Relaxed structures: V7Pt

Films of V7Pt with (100) faces were cut to different thicknesses. Each has the bulk's composition, and bare surfaces. Indices refer to the conventional cell of the ordered crystal (I4/mmm). On the cubic axes of the simpler crystal in which V and Pt aren't told apart, (100) is of the type {110}. The in-plane lattice was held at the bulk's, and all atoms relaxed.

The (100) surface of V7Pt (I4/mmm), 4.2 Å film, relaxed in r2SCAN:
16
Lattice="11.9758 0 0 0 4.2201 0 0 0 15.0952" pbc="T T F"
V 4.381 0 6.521
V 7.595 0 6.521
V 5.988 2.11 6.546
V 1.471 0 6.587
V 10.505 0 6.587
Pt 0 2.11 6.638
V 3.011 2.11 6.634
V 8.964 2.11 6.634
V 0 0 8.549
V 2.976 0 8.462
Pt 5.988 0 8.458
V 8.999 0 8.462
V 4.517 2.11 8.508
V 7.458 2.11 8.508
V 1.607 2.11 8.574
V 10.369 2.11 8.574

The (100) surface of V7Pt (I4/mmm), 4.2 Å film, relaxed in PBEsol:
16
Lattice="11.903 0 0 0 4.1904 0 0 0 15.0952" pbc="T T F"
V 1.463 0 6.601
V 4.348 0 6.553
V 7.555 0 6.553
V 10.44 0 6.601
Pt 0 2.095 6.605
V 2.964 2.095 6.624
V 5.951 2.095 6.587
V 8.939 2.095 6.624
V 0 0 8.508
V 2.988 0 8.471
Pt 5.951 0 8.49
V 8.915 0 8.471
V 1.603 2.095 8.543
V 4.488 2.095 8.494
V 7.415 2.095 8.494
V 10.3 2.095 8.543

The (100) surface of V7Pt (I4/mmm), 6.3 Å film, relaxed in r2SCAN:
24
Lattice="11.9758 0 0 0 4.2201 0 0 0 17.1904" pbc="T T F"
V 1.51 0 6.545
V 4.442 0 6.475
V 7.534 0 6.475
V 10.466 0 6.545
V 5.988 2.11 6.536
Pt 0 2.11 6.606
V 3.065 2.11 6.573
V 8.911 2.11 6.573
V 0 0 8.595
V 2.973 0 8.595
Pt 5.988 0 8.595
V 9.003 0 8.595
V 1.596 2.11 8.595
V 4.46 2.11 8.595
V 7.515 2.11 8.595
V 10.379 2.11 8.595
V 1.51 0 10.646
V 10.466 0 10.646
Pt 0 2.11 10.584
V 3.065 2.11 10.617
V 8.911 2.11 10.617
V 4.442 0 10.715
V 7.534 0 10.715
V 5.988 2.11 10.655

The (100) surface of V7Pt (I4/mmm), 6.3 Å film, relaxed in PBEsol:
24
Lattice="11.903 0 0 0 4.1904 0 0 0 17.1904" pbc="T T F"
V 4.408 0 6.493
V 7.495 0 6.493
V 1.509 0 6.566
V 10.394 0 6.566
Pt 0 2.095 6.607
V 3.045 2.095 6.573
V 5.951 2.095 6.556
V 8.858 2.095 6.573
V 0 0 8.595
V 2.959 0 8.595
Pt 5.951 0 8.595
V 8.944 0 8.595
V 1.582 2.095 8.595
V 4.428 2.095 8.595
V 7.475 2.095 8.595
V 10.321 2.095 8.595
V 1.509 0 10.624
V 10.394 0 10.624
Pt 0 2.095 10.583
V 3.045 2.095 10.618
V 5.951 2.095 10.634
V 8.858 2.095 10.618
V 4.408 0 10.698
V 7.495 0 10.698

The (100) surface of V7Pt (I4/mmm), 8.4 Å film, relaxed in r2SCAN:
32
Lattice="11.9758 0 0 0 4.2201 0 0 0 19.2856" pbc="T T F"
V 4.444 0 6.492
V 7.532 0 6.492
V 1.503 0 6.551
V 10.473 0 6.551
Pt 0 2.11 6.569
V 3.055 2.11 6.6
V 5.988 2.11 6.561
V 8.921 2.11 6.6
V 0 0 8.58
V 2.972 0 8.578
Pt 5.988 0 8.595
V 9.004 0 8.578
V 1.572 2.11 8.552
V 4.453 2.11 8.598
V 7.523 2.11 8.598
V 10.404 2.11 8.552
V 1.535 0 10.688
V 4.416 0 10.733
V 7.559 0 10.733
V 10.441 0 10.688
Pt 0 2.11 10.691
V 3.016 2.11 10.708
V 5.988 2.11 10.705
V 8.96 2.11 10.708
V 0 0 12.725
V 2.933 0 12.686
Pt 5.988 0 12.716
V 9.043 0 12.686
V 4.485 2.11 12.734
V 7.491 2.11 12.734
V 1.544 2.11 12.794
V 10.432 2.11 12.794

The (100) surface of V7Pt (I4/mmm), 8.4 Å film, relaxed in PBEsol:
32
Lattice="11.903 0 0 0 4.1904 0 0 0 19.2856" pbc="T T F"
V 4.415 0 6.519
V 7.488 0 6.519
V 1.5 0 6.576
V 10.403 0 6.576
Pt 0 2.095 6.578
V 3.033 2.095 6.608
V 5.951 2.095 6.594
V 8.87 2.095 6.608
V 0 0 8.582
V 2.956 0 8.585
Pt 5.951 0 8.606
V 8.947 0 8.585
V 1.562 2.095 8.559
V 4.42 2.095 8.607
V 7.483 2.095 8.607
V 10.341 2.095 8.559
V 1.532 0 10.679
V 4.39 0 10.727
V 7.513 0 10.727
V 10.371 0 10.679
Pt 0 2.095 10.68
V 2.995 2.095 10.701
V 5.951 2.095 10.704
V 8.908 2.095 10.701
V 0 0 12.692
V 2.919 0 12.678
Pt 5.951 0 12.708
V 8.984 0 12.678
V 4.451 2.095 12.71
V 7.452 2.095 12.71
V 1.537 2.095 12.767
V 10.366 2.095 12.767

The (100) surface of V7Pt (I4/mmm), 10.5 Å film, relaxed in r2SCAN:
40
Lattice="11.9758 0 0 0 4.2201 0 0 0 21.3808" pbc="T T F"
V 4.441 0 6.46
V 7.534 0 6.46
V 5.988 2.11 6.522
V 1.508 0 6.551
V 10.467 0 6.551
Pt 0 2.11 6.575
V 3.062 2.11 6.588
V 8.914 2.11 6.588
V 0 0 8.588
V 2.969 0 8.576
Pt 5.988 0 8.56
V 9.007 0 8.576
V 1.567 2.11 8.564
V 4.455 2.11 8.587
V 7.521 2.11 8.587
V 10.409 2.11 8.564
V 1.553 0 10.69
V 4.438 0 10.69
V 7.537 0 10.69
V 10.423 0 10.69
Pt 0 2.11 10.69
V 3.044 2.11 10.69
V 5.988 2.11 10.69
V 8.932 2.11 10.69
V 0 0 12.793
V 2.969 0 12.805
Pt 5.988 0 12.821
V 9.007 0 12.805
V 1.567 2.11 12.817
V 4.455 2.11 12.794
V 7.521 2.11 12.794
V 10.409 2.11 12.817
V 1.508 0 14.83
V 10.467 0 14.83
Pt 0 2.11 14.806
V 3.062 2.11 14.792
V 8.914 2.11 14.792
V 4.441 0 14.921
V 7.534 0 14.921
V 5.988 2.11 14.859

The (100) surface of V7Pt (I4/mmm), 10.5 Å film, relaxed in PBEsol:
40
Lattice="11.903 0 0 0 4.1904 0 0 0 21.3808" pbc="T T F"
V 4.411 0 6.493
V 7.492 0 6.493
V 1.505 0 6.587
V 10.398 0 6.587
Pt 0 2.095 6.59
V 3.039 2.095 6.604
V 5.951 2.095 6.559
V 8.864 2.095 6.604
V 0 0 8.6
V 2.953 0 8.588
Pt 5.951 0 8.58
V 8.949 0 8.588
V 1.557 2.095 8.578
V 4.422 2.095 8.602
V 7.481 2.095 8.602
V 10.346 2.095 8.578
V 1.548 0 10.69
V 4.407 0 10.69
V 7.496 0 10.69
V 10.355 0 10.69
Pt 0 2.095 10.69
V 3.025 2.095 10.69
V 5.951 2.095 10.69
V 8.878 2.095 10.69
V 0 0 12.781
V 2.953 0 12.793
Pt 5.951 0 12.801
V 8.949 0 12.793
V 1.557 2.095 12.802
V 4.422 2.095 12.779
V 7.481 2.095 12.779
V 10.346 2.095 12.802
V 1.505 0 14.794
V 10.398 0 14.794
Pt 0 2.095 14.791
V 3.039 2.095 14.777
V 5.951 2.095 14.822
V 8.864 2.095 14.777
V 4.411 0 14.888
V 7.492 0 14.888
